Relaxed structures: PdGeS3

Sheets with different numbers of (010) layers were taken from layered PdGeS3, stacked as in the bulk. Indices refer to the conventional cell of the ordered crystal (Cmc21). Each sheet stands free in vacuum, and its atoms and in-plane lattice relaxed.

PdGeS3 (Cmc21), relaxed in r2SCAN+rVV10 (VASP):
{"group": "Cmc2_1", "cell": {"a": 3.45, "b": 20.675, "c": 6.003}, "sites": [["Ge", "4a", 0, 0.3868, 0.5457], ["Pd", "4a", 0, 0.1717, 0.4999], ["S", "4a", 0, 0.0491, 0.1297], ["S", "4a", 0, 0.2943, 0.7493], ["S", "4a", 0, 0.3832, 0.1729]]}

PdGeS3 (Cmc21), relaxed in rev-vdW-DF2 (Quantum ESPRESSO):
{"group": "Cmc2_1", "cell": {"a": 3.479, "b": 20.493, "c": 6.031}, "sites": [["Ge", "4a", 0, 0.3868, 0.5445], ["Pd", "4a", 0, 0.1731, 0.5012], ["S", "4a", 0, 0.0477, 0.1317], ["S", "4a", 0, 0.2923, 0.7516], ["S", "4a", 0, 0.3843, 0.1686]]}

A sheet of PdGeS3 (Cmc21), 1 layer, relaxed in r2SCAN+rVV10 (VASP):
10
Lattice="5.96 0 0 0 3.452 0 0 0 21.2778" pbc="T T F"
S 5.192 0 6.435
Ge 5.677 1.726 7.771
S 1.949 1.726 7.88
Pd 2.975 0 9.022
S 4.486 1.726 9.698
S 1.506 0 11.58
Pd 5.955 1.726 12.256
S 4.929 0 13.397
Ge 2.697 0 13.507
S 2.212 1.726 14.843

A sheet of PdGeS3 (Cmc21), 1 layer, relaxed in rev-vdW-DF2 (Quantum ESPRESSO):
10
Lattice="5.9778 0 0 0 3.4802 0 0 0 21.2778" pbc="T T F"
S 5.198 0 6.44
Ge 5.698 1.74 7.792
S 1.981 1.74 7.884
Pd 2.974 0 9.069
S 4.487 1.74 9.75
S 1.499 0 11.528
Pd 5.963 1.74 12.208
S 4.969 0 13.393
Ge 2.709 0 13.486
S 2.209 1.74 14.838

A sheet of PdGeS3 (Cmc21), 2 layers, relaxed in r2SCAN+rVV10 (VASP):
20
Lattice="5.9785 0 0 0 3.4505 0 0 0 31.509" pbc="T T F"
S 5.214 0 6.351
Ge 5.699 1.725 7.686
S 1.955 1.725 7.793
Pd 2.986 0 8.932
S 4.498 1.725 9.609
S 1.502 0 11.472
Pd 5.976 1.725 12.172
S 4.945 0 13.31
Ge 2.709 0 13.391
S 2.207 1.725 14.718
S 5.196 1.725 16.791
Ge 5.699 0 18.118
S 1.956 0 18.199
Pd 2.987 1.725 19.337
S 4.491 0 20.037
S 1.509 1.725 21.9
Pd 5.975 0 22.577
S 4.945 1.725 23.716
Ge 2.71 1.725 23.823
S 2.225 0 25.158

A sheet of PdGeS3 (Cmc21), 2 layers, relaxed in rev-vdW-DF2 (Quantum ESPRESSO):
20
Lattice="6.0057 0 0 0 3.4793 0 0 0 31.509" pbc="T T F"
S 5.227 0 6.427
Ge 5.73 1.74 7.778
S 1.987 1.74 7.861
Pd 2.989 0 9.043
S 4.502 1.74 9.727
S 1.496 0 11.478
Pd 5.998 1.74 12.185
Ge 2.732 0 13.422
S 4.996 0 13.365
S 2.208 1.74 14.764
S 5.211 1.74 16.745
S 1.993 0 18.144
Ge 5.734 0 18.087
Pd 2.995 1.74 19.324
S 4.499 0 20.031
S 1.499 1.74 21.782
Pd 5.991 0 22.466
S 4.99 1.74 23.648
Ge 2.727 1.74 23.731
S 2.224 0 25.082

A sheet of PdGeS3 (Cmc21), 3 layers, relaxed in rev-vdW-DF2 (Quantum ESPRESSO):
30
Lattice="6.0112 0 0 0 3.4791 0 0 0 41.7402" pbc="T T F"
S 5.234 0 6.398
Ge 5.738 1.74 7.748
S 1.99 1.74 7.836
Pd 2.994 0 9.016
S 4.508 1.74 9.697
S 1.495 0 11.457
Pd 6.001 1.74 12.164
S 4.996 0 13.342
Ge 2.732 0 13.4
S 2.209 1.74 14.742
S 5.215 1.74 16.714
S 1.995 0 18.111
Ge 5.742 0 18.055
Pd 2.999 1.74 19.291
S 4.504 0 20
S 1.498 1.74 21.741
Pd 6.005 0 22.449
S 5.001 1.74 23.63
Ge 2.736 1.74 23.686
S 2.21 0 25.026
S 5.214 0 26.998
Ge 5.737 1.74 28.34
S 1.991 1.74 28.398
Pd 2.995 0 29.576
S 4.5 1.74 30.283
S 1.503 0 32.043
Pd 5.999 1.74 32.724
S 4.995 0 33.904
Ge 2.732 0 33.992
S 2.229 1.74 35.342
